Relaxed structures: InSbTe4

In InSbTe4, every Te atom was replaced by S or Se. Each began in the structure of InSbTe4, and the atoms and the lattice relaxed within its symmetry.

InSbTe4 (C2/m), relaxed in optB88-vdW (CP2K):
{"group": "C2/m", "cell": {"a": 13.748, "b": 4.448, "c": 7.755, "beta": 124.13}, "sites": [["In", "2a", 0, 0, 0], ["Sb", "2d", 0, 0.5, 0.5], ["Te", "4i", 0.1485, 0.5, 0.986], ["Te", "4i", 0.1569, 0, 0.4853]]}

InSbS4 (C2/m), relaxed in r2SCAN (our DFT code):
{"group": "C2/m", "cell": {"a": 13.856, "b": 3.684, "c": 6.408, "beta": 117.23}, "sites": [["In", "2a", 0, 0, 0], ["S", "4i", 0.116, 0.5, 0.2976], ["S", "4i", 0.1214, 0, 0.7751], ["Sb", "2d", 0, 0.5, 0.5]]}

InSbSe4 (C2/m), unstable to distortion according to a learned potential, relaxed in PBEsol (our DFT code):
{"group": "C2/m", "cell": {"a": 12.444, "b": 3.899, "c": 6.803, "beta": 117.98}, "sites": [["In", "2a", 0, 0, 0], ["Sb", "2d", 0, 0.5, 0.5], ["Se", "4i", 0.1409, 0.5, 0.2965], ["Se", "4i", 0.1489, 0, 0.7948]]}

InSbSe4 (C2/m), unstable to distortion according to a learned potential, relaxed in optB88-vdW (CP2K):
{"group": "C2/m", "cell": {"a": 12.6, "b": 4.021, "c": 7.071, "beta": 118.39}, "sites": [["In", "2a", 0, 0, 0], ["Sb", "2d", 0, 0.5, 0.5], ["Se", "4i", 0.1415, 0.5, 0.2921], ["Se", "4i", 0.1492, 0, 0.7962]]}
